Relaxed structures: Ga4BPAs4

Biaxial strain was applied to Ga4BPAs4 in the (100) plane. Positive strain is tensile. Indices refer to the conventional cell of the ordered crystal (Imm2). On the tetragonal axes of the simpler crystal in which P and As aren't told apart, (100) is of the type {100}. The atoms and the rest of the lattice relaxed, so that the only stress is the imposed one.

Ga4BPAs4 (Imm2), relaxed in HSE06 (VASP):
{"group": "Imm2", "cell": {"a": 3.821, "b": 3.836, "c": 27.707}, "sites": [["As", "2a", 0, 0, 0.1557], ["As", "2a", 0, 0, 0.5494], ["As", "2a", 0, 0, 0.7623], ["As", "2a", 0, 0, 0.9431], ["B", "2b", 0, 0.5, 0.8026], ["Ga", "2b", 0, 0.5, 0.2086], ["Ga", "2b", 0, 0.5, 0.3899], ["Ga", "2b", 0, 0.5, 0.6024], ["Ga", "2b", 0, 0.5, 0.9961], ["P", "2a", 0, 0, 0.34]]}

Ga4BPAs4 (Imm2), relaxed in vdW-DF3-opt2 (Quantum ESPRESSO):
{"group": "Imm2", "cell": {"a": 3.838, "b": 3.856, "c": 27.807}, "sites": [["As", "2b", 0, 0.5, 0.1559], ["As", "2b", 0, 0.5, 0.5493], ["As", "2b", 0, 0.5, 0.7627], ["As", "2b", 0, 0.5, 0.9428], ["B", "2a", 0, 0, 0.8029], ["Ga", "2a", 0, 0, 0.2089], ["Ga", "2a", 0, 0, 0.3895], ["Ga", "2a", 0, 0, 0.6024], ["Ga", "2a", 0, 0, 0.9958], ["P", "2b", 0, 0.5, 0.3399]]}

Ga4BPAs4 (Imm2), relaxed in LAK (VASP):
{"group": "Imm2", "cell": {"a": 3.881, "b": 3.891, "c": 28.092}, "sites": [["As", "2a", 0, 0, 0.1557], ["As", "2a", 0, 0, 0.5494], ["As", "2a", 0, 0, 0.762], ["As", "2a", 0, 0, 0.9431], ["B", "2b", 0, 0.5, 0.8025], ["Ga", "2b", 0, 0.5, 0.2085], ["Ga", "2b", 0, 0.5, 0.3899], ["Ga", "2b", 0, 0.5, 0.6025], ["Ga", "2b", 0, 0.5, 0.9962], ["P", "2a", 0, 0, 0.3402]]}

Ga4BPAs4 (Imm2), relaxed in BLYP (SIESTA):
{"group": "Imm2", "cell": {"a": 3.96, "b": 3.979, "c": 28.636}, "sites": [["As", "2b", 0, 0.5, 0.1556], ["As", "2b", 0, 0.5, 0.5493], ["As", "2b", 0, 0.5, 0.762], ["As", "2b", 0, 0.5, 0.9431], ["B", "2a", 0, 0, 0.8028], ["Ga", "2a", 0, 0, 0.2084], ["Ga", "2a", 0, 0, 0.39], ["Ga", "2a", 0, 0, 0.6023], ["Ga", "2a", 0, 0, 0.996], ["P", "2b", 0, 0.5, 0.3404]]}

Ga4BPAs4 (Imm2), -1% biaxial strain in the (100) plane, relaxed in HSE06 (VASP):
{"group": "Imm2", "cell": {"a": 3.798, "b": 3.842, "c": 27.43}, "sites": [["As", "2b", 0, 0.5, 0.3445], ["As", "2b", 0, 0.5, 0.5571], ["As", "2b", 0, 0.5, 0.7378], ["As", "2b", 0, 0.5, 0.9508], ["B", "2a", 0, 0, 0.1975], ["Ga", "2a", 0, 0, 0.0037], ["Ga", "2a", 0, 0, 0.3974], ["Ga", "2a", 0, 0, 0.6099], ["Ga", "2a", 0, 0, 0.7911], ["P", "2b", 0, 0.5, 0.1601]]}

Ga4BPAs4 (Imm2), -1% biaxial strain in the (100) plane, relaxed in PBEsol (VASP):
{"group": "Imm2", "cell": {"a": 3.792, "b": 3.836, "c": 27.333}, "sites": [["As", "2a", 0, 0, 0.3443], ["As", "2a", 0, 0, 0.5575], ["As", "2a", 0, 0, 0.7373], ["As", "2a", 0, 0, 0.9509], ["B", "2b", 0, 0.5, 0.1972], ["Ga", "2b", 0, 0.5, 0.0039], ["Ga", "2b", 0, 0.5, 0.3973], ["Ga", "2b", 0, 0.5, 0.6103], ["Ga", "2b", 0, 0.5, 0.7908], ["P", "2a", 0, 0, 0.1605]]}

Ga4BPAs4 (Imm2), -1% biaxial strain in the (100) plane, relaxed in r2SCAN (VASP):
{"group": "Imm2", "cell": {"a": 3.799, "b": 3.845, "c": 27.385}, "sites": [["As", "2a", 0, 0, 0.3446], ["As", "2a", 0, 0, 0.5571], ["As", "2a", 0, 0, 0.7381], ["As", "2a", 0, 0, 0.9509], ["B", "2b", 0, 0.5, 0.1974], ["Ga", "2b", 0, 0.5, 0.0037], ["Ga", "2b", 0, 0.5, 0.3974], ["Ga", "2b", 0, 0.5, 0.6098], ["Ga", "2b", 0, 0.5, 0.7913], ["P", "2a", 0, 0, 0.1599]]}

Ga4BPAs4 (Imm2), -1% biaxial strain in the (100) plane, relaxed in vdW-DF3-opt2 (Quantum ESPRESSO):
{"group": "Imm2", "cell": {"a": 3.818, "b": 3.86, "c": 27.53}, "sites": [["As", "2a", 0, 0, 0.3443], ["As", "2a", 0, 0, 0.5575], ["As", "2a", 0, 0, 0.7374], ["As", "2a", 0, 0, 0.9509], ["B", "2b", 0, 0.5, 0.1971], ["Ga", "2b", 0, 0.5, 0.004], ["Ga", "2b", 0, 0.5, 0.3973], ["Ga", "2b", 0, 0.5, 0.6103], ["Ga", "2b", 0, 0.5, 0.7908], ["P", "2a", 0, 0, 0.1604]]}

Ga4BPAs4 (Imm2), -1% biaxial strain in the (100) plane, relaxed in BLYP (SIESTA):
{"group": "Imm2", "cell": {"a": 3.939, "b": 3.979, "c": 28.35}, "sites": [["As", "2a", 0, 0, 0.3445], ["As", "2a", 0, 0, 0.5571], ["As", "2a", 0, 0, 0.738], ["As", "2a", 0, 0, 0.9509], ["B", "2b", 0, 0.5, 0.1973], ["Ga", "2b", 0, 0.5, 0.0038], ["Ga", "2b", 0, 0.5, 0.3975], ["Ga", "2b", 0, 0.5, 0.6098], ["Ga", "2b", 0, 0.5, 0.7913], ["P", "2a", 0, 0, 0.1597]]}

Ga4BPAs4 (Imm2), +1% biaxial strain in the (100) plane, relaxed in HSE06 (VASP):
{"group": "Imm2", "cell": {"a": 3.802, "b": 3.875, "c": 27.984}, "sites": [["As", "2b", 0, 0.5, 0.1559], ["As", "2b", 0, 0.5, 0.5496], ["As", "2b", 0, 0.5, 0.7624], ["As", "2b", 0, 0.5, 0.9433], ["B", "2a", 0, 0, 0.8026], ["Ga", "2a", 0, 0, 0.2083], ["Ga", "2a", 0, 0, 0.3898], ["Ga", "2a", 0, 0, 0.6022], ["Ga", "2a", 0, 0, 0.9959], ["P", "2b", 0, 0.5, 0.3402]]}

Ga4BPAs4 (Imm2), +1% biaxial strain in the (100) plane, relaxed in PBEsol (VASP):
{"group": "Imm2", "cell": {"a": 3.792, "b": 3.868, "c": 27.885}, "sites": [["As", "2b", 0, 0.5, 0.1561], ["As", "2b", 0, 0.5, 0.5495], ["As", "2b", 0, 0.5, 0.7628], ["As", "2b", 0, 0.5, 0.9431], ["B", "2a", 0, 0, 0.8028], ["Ga", "2a", 0, 0, 0.2086], ["Ga", "2a", 0, 0, 0.3893], ["Ga", "2a", 0, 0, 0.6022], ["Ga", "2a", 0, 0, 0.9957], ["P", "2b", 0, 0.5, 0.3399]]}

Ga4BPAs4 (Imm2), +1% biaxial strain in the (100) plane, relaxed in r2SCAN (VASP):
{"group": "Imm2", "cell": {"a": 3.804, "b": 3.876, "c": 27.939}, "sites": [["As", "2a", 0, 0, 0.1557], ["As", "2a", 0, 0, 0.5495], ["As", "2a", 0, 0, 0.7621], ["As", "2a", 0, 0, 0.9434], ["B", "2b", 0, 0.5, 0.8027], ["Ga", "2b", 0, 0.5, 0.2081], ["Ga", "2b", 0, 0.5, 0.3899], ["Ga", "2b", 0, 0.5, 0.6021], ["Ga", "2b", 0, 0.5, 0.9959], ["P", "2a", 0, 0, 0.3405]]}

Ga4BPAs4 (Imm2), +1% biaxial strain in the (100) plane, relaxed in vdW-DF3-opt2 (Quantum ESPRESSO):
{"group": "Imm2", "cell": {"a": 3.818, "b": 3.895, "c": 28.086}, "sites": [["As", "2b", 0, 0.5, 0.1561], ["As", "2b", 0, 0.5, 0.5495], ["As", "2b", 0, 0.5, 0.7627], ["As", "2b", 0, 0.5, 0.943], ["B", "2a", 0, 0, 0.8029], ["Ga", "2a", 0, 0, 0.2086], ["Ga", "2a", 0, 0, 0.3893], ["Ga", "2a", 0, 0, 0.6023], ["Ga", "2a", 0, 0, 0.9956], ["P", "2b", 0, 0.5, 0.34]]}

Ga4BPAs4 (Imm2), +1% biaxial strain in the (100) plane, relaxed in BLYP (SIESTA):
{"group": "Imm2", "cell": {"a": 3.944, "b": 4.018, "c": 28.923}, "sites": [["As", "2a", 0, 0, 0.1557], ["As", "2a", 0, 0, 0.5494], ["As", "2a", 0, 0, 0.7621], ["As", "2a", 0, 0, 0.9433], ["B", "2b", 0, 0.5, 0.8028], ["Ga", "2b", 0, 0.5, 0.2082], ["Ga", "2b", 0, 0.5, 0.39], ["Ga", "2b", 0, 0.5, 0.6021], ["Ga", "2b", 0, 0.5, 0.9958], ["P", "2a", 0, 0, 0.3405]]}

Ga4BPAs4 (Imm2), +2% biaxial strain in the (100) plane, relaxed in HSE06 (VASP):
{"group": "Imm2", "cell": {"a": 3.785, "b": 3.913, "c": 28.261}, "sites": [["As", "2a", 0, 0, 0.156], ["As", "2a", 0, 0, 0.5497], ["As", "2a", 0, 0, 0.7624], ["As", "2a", 0, 0, 0.9435], ["B", "2b", 0, 0.5, 0.8027], ["Ga", "2b", 0, 0.5, 0.2081], ["Ga", "2b", 0, 0.5, 0.3896], ["Ga", "2b", 0, 0.5, 0.602], ["Ga", "2b", 0, 0.5, 0.9957], ["P", "2a", 0, 0, 0.3403]]}

Ga4BPAs4 (Imm2), +2% biaxial strain in the (100) plane, relaxed in PBEsol (VASP):
{"group": "Imm2", "cell": {"a": 3.774, "b": 3.907, "c": 28.161}, "sites": [["As", "2b", 0, 0.5, 0.1562], ["As", "2b", 0, 0.5, 0.5497], ["As", "2b", 0, 0.5, 0.7629], ["As", "2b", 0, 0.5, 0.9433], ["B", "2a", 0, 0, 0.8029], ["Ga", "2a", 0, 0, 0.2083], ["Ga", "2a", 0, 0, 0.3892], ["Ga", "2a", 0, 0, 0.602], ["Ga", "2a", 0, 0, 0.9955], ["P", "2b", 0, 0.5, 0.3401]]}

Ga4BPAs4 (Imm2), +2% biaxial strain in the (100) plane, relaxed in r2SCAN (VASP):
{"group": "Imm2", "cell": {"a": 3.788, "b": 3.914, "c": 28.215}, "sites": [["As", "2b", 0, 0.5, 0.1559], ["As", "2b", 0, 0.5, 0.5497], ["As", "2b", 0, 0.5, 0.7621], ["As", "2b", 0, 0.5, 0.9436], ["B", "2a", 0, 0, 0.8028], ["Ga", "2a", 0, 0, 0.2079], ["Ga", "2a", 0, 0, 0.3898], ["Ga", "2a", 0, 0, 0.6019], ["Ga", "2a", 0, 0, 0.9957], ["P", "2b", 0, 0.5, 0.3406]]}

Ga4BPAs4 (Imm2), +2% biaxial strain in the (100) plane, relaxed in vdW-DF3-opt2 (Quantum ESPRESSO):
{"group": "Imm2", "cell": {"a": 3.8, "b": 3.933, "c": 28.364}, "sites": [["As", "2a", 0, 0, 0.1562], ["As", "2a", 0, 0, 0.5497], ["As", "2a", 0, 0, 0.7628], ["As", "2a", 0, 0, 0.9432], ["B", "2b", 0, 0.5, 0.803], ["Ga", "2b", 0, 0.5, 0.2083], ["Ga", "2b", 0, 0.5, 0.3892], ["Ga", "2b", 0, 0.5, 0.602], ["Ga", "2b", 0, 0.5, 0.9954], ["P", "2a", 0, 0, 0.3402]]}

Ga4BPAs4 (Imm2), +2% biaxial strain in the (100) plane, relaxed in LAK (VASP):
{"group": "Imm2", "cell": {"a": 3.846, "b": 3.969, "c": 28.663}, "sites": [["As", "2b", 0, 0.5, 0.1559], ["As", "2b", 0, 0.5, 0.5497], ["As", "2b", 0, 0.5, 0.7622], ["As", "2b", 0, 0.5, 0.9434], ["B", "2a", 0, 0, 0.8028], ["Ga", "2a", 0, 0, 0.208], ["Ga", "2a", 0, 0, 0.3897], ["Ga", "2a", 0, 0, 0.602], ["Ga", "2a", 0, 0, 0.9957], ["P", "2b", 0, 0.5, 0.3406]]}

Ga4BPAs4 (Imm2), +2% biaxial strain in the (100) plane, relaxed in BLYP (SIESTA):
{"group": "Imm2", "cell": {"a": 3.932, "b": 4.058, "c": 29.21}, "sites": [["As", "2b", 0, 0.5, 0.1558], ["As", "2b", 0, 0.5, 0.5495], ["As", "2b", 0, 0.5, 0.7621], ["As", "2b", 0, 0.5, 0.9434], ["B", "2a", 0, 0, 0.8029], ["Ga", "2a", 0, 0, 0.2081], ["Ga", "2a", 0, 0, 0.3898], ["Ga", "2a", 0, 0, 0.602], ["Ga", "2a", 0, 0, 0.9957], ["P", "2b", 0, 0.5, 0.3406]]}

Ga4BPAs4 (Imm2), +2% biaxial strain in the (100) plane, other dimensions held, relaxed in HSE06 (VASP):
{"group": "Imm2", "cell": {"a": 3.821, "b": 3.913, "c": 28.261}, "sites": [["As", "2b", 0, 0.5, 0.1559], ["As", "2b", 0, 0.5, 0.5496], ["As", "2b", 0, 0.5, 0.7623], ["As", "2b", 0, 0.5, 0.9434], ["B", "2a", 0, 0, 0.8026], ["Ga", "2a", 0, 0, 0.2082], ["Ga", "2a", 0, 0, 0.3898], ["Ga", "2a", 0, 0, 0.6021], ["Ga", "2a", 0, 0, 0.9958], ["P", "2b", 0, 0.5, 0.3403]]}

Ga4BPAs4 (Imm2), +2% biaxial strain in the (100) plane, other dimensions held, relaxed in PBEsol (VASP):
{"group": "Imm2", "cell": {"a": 3.813, "b": 3.907, "c": 28.161}, "sites": [["As", "2a", 0, 0, 0.1561], ["As", "2a", 0, 0, 0.5496], ["As", "2a", 0, 0, 0.7627], ["As", "2a", 0, 0, 0.9432], ["B", "2b", 0, 0.5, 0.8028], ["Ga", "2b", 0, 0.5, 0.2084], ["Ga", "2b", 0, 0.5, 0.3894], ["Ga", "2b", 0, 0.5, 0.6021], ["Ga", "2b", 0, 0.5, 0.9956], ["P", "2a", 0, 0, 0.34]]}

Ga4BPAs4 (Imm2), +2% biaxial strain in the (100) plane, other dimensions held, relaxed in r2SCAN (VASP):
{"group": "Imm2", "cell": {"a": 3.823, "b": 3.914, "c": 28.215}, "sites": [["As", "2a", 0, 0, 0.1557], ["As", "2a", 0, 0, 0.5496], ["As", "2a", 0, 0, 0.762], ["As", "2a", 0, 0, 0.9435], ["B", "2b", 0, 0.5, 0.8027], ["Ga", "2b", 0, 0.5, 0.208], ["Ga", "2b", 0, 0.5, 0.3899], ["Ga", "2b", 0, 0.5, 0.602], ["Ga", "2b", 0, 0.5, 0.9959], ["P", "2a", 0, 0, 0.3406]]}

Ga4BPAs4 (Imm2), +2% biaxial strain in the (100) plane, other dimensions held, relaxed in vdW-DF3-opt2 (Quantum ESPRESSO):
{"group": "Imm2", "cell": {"a": 3.838, "b": 3.933, "c": 28.364}, "sites": [["As", "2b", 0, 0.5, 0.1561], ["As", "2b", 0, 0.5, 0.5495], ["As", "2b", 0, 0.5, 0.7626], ["As", "2b", 0, 0.5, 0.9431], ["B", "2a", 0, 0, 0.8029], ["Ga", "2a", 0, 0, 0.2085], ["Ga", "2a", 0, 0, 0.3894], ["Ga", "2a", 0, 0, 0.6022], ["Ga", "2a", 0, 0, 0.9956], ["P", "2b", 0, 0.5, 0.3401]]}

Ga4BPAs4 (Imm2), +2% biaxial strain in the (100) plane, other dimensions held, relaxed in BLYP (SIESTA):
{"group": "Imm2", "cell": {"a": 3.96, "b": 4.058, "c": 29.21}, "sites": [["As", "2a", 0, 0, 0.1557], ["As", "2a", 0, 0, 0.5495], ["As", "2a", 0, 0, 0.762], ["As", "2a", 0, 0, 0.9433], ["B", "2b", 0, 0.5, 0.8029], ["Ga", "2b", 0, 0.5, 0.2081], ["Ga", "2b", 0, 0.5, 0.3899], ["Ga", "2b", 0, 0.5, 0.602], ["Ga", "2b", 0, 0.5, 0.9958], ["P", "2a", 0, 0, 0.3406]]}
